MoGaSi (P3212)

The starting structure is that of MoAlGe (P3_212), with Ge replaced by Si and Al replaced by Ga.

PBE: plane-wave DFT (VASP), gave the structure
PET-OMAD-S: machine-learned potential, relaxed for itself

Computing times, on virtual CPUs of a shared server
Method | k-points | One run
PBE (VASP) | 8×8×5 | 2.4 min on 1 CPU
PET-OMAD-S | n/a | under 1 s on 1 CPU
One run is the wall time to compute the 9-atom cell from scratch, at fixed geometry with those k-points, plus any analysis of its bands, orbitals and charges, which differs between methods.

The density of states is a broadened average over interpolated bands, and can be 20% or more from the value at the Fermi level itself.

data_MoGaSi
_symmetry_space_group_name_H-M 'P3212'
_symmetry_Int_Tables_number 153
_cell_length_a 4.782
_cell_length_b 4.782
_cell_length_c 6.602
_cell_angle_alpha 90
_cell_angle_beta 90
_cell_angle_gamma 120
loop_
_atom_site_label
_atom_site_fract_x
_atom_site_fract_y
_atom_site_fract_z
Si1 0.0128 0.5064 0
Ga1 0.6701 0.8351 0
Mo1 0.3469 0.1734 0

At 0 K, PBE finds no imaginary vibration at the zone centre.

Property | PBE | PET-OMAD-S
Formation energy (eV/atom) | −0.276 | −0.390
Volume per atom (Å³) | 14.53 | 14.04
Bulk modulus (GPa) | 177 | 176
Density of states at E_F (states/eV per atom) | 0.51 | n/a
Shear modulus (GPa) | 122 | 114
Highest phonon at Γ (cm⁻¹) | 344 | 348

It has no band gap in PBE, and the states at the Fermi level are mainly Mo d.